Cubic AsB3N4 from first principles

This crystal was derived from InB3N4 (P-43m; itself made from Ga3AlN4 by substitution) by replacing In by As.

Structure relaxed by PBEsol in the program Quantum ESPRESSO. Relaxed separately: the machine-learned potential PET-OMat-S.

Computing times, on virtual CPUs of a shared server
Method | k-points | One run
PBEsol (Quantum ESPRESSO) | 10×10×10 | 2.8 min on 2 CPUs
PET-OMat-S | n/a | under 1 s on 1 CPU
One run is the wall time to compute the 8-atom cell from scratch, at fixed geometry with those k-points, plus any analysis of its bands, orbitals and charges, which differs between methods.

A machine-learned potential finds that this structure, once disturbed, distorts and gains at least 821 meV per atom. The density of states is a broadened average over interpolated bands, and can be 20% or more from the value at the Fermi level itself. PBEsol: This metal's phonons change too much with the k-mesh or smearing to give.

data_AsB3N4
_symmetry_space_group_name_H-M 'P-43m'
_symmetry_Int_Tables_number 215
_cell_length_a 3.938
_cell_length_b 3.938
_cell_length_c 3.938
_cell_angle_alpha 90
_cell_angle_beta 90
_cell_angle_gamma 90
loop_
_atom_site_label
_atom_site_fract_x
_atom_site_fract_y
_atom_site_fract_z
B1 0 0.5 0.5
N1 0.2824 0.2824 0.2824
As1 0 0 0

Property | PBEsol | PET-OMat-S
Formation energy (eV/atom) | −0.068 | 0.043
Volume per atom (Å³) | 7.63 | 7.84
Density of states at E_F (states/eV per atom) | 0.29 | n/a

It has no band gap in PBEsol. The tight-binding model GFN1-xTB disagrees on the band gap, giving 0.40 eV.

At 0 K, PBEsol finds it unstable, with imaginary vibration at the zone centre (down to 68i cm⁻¹).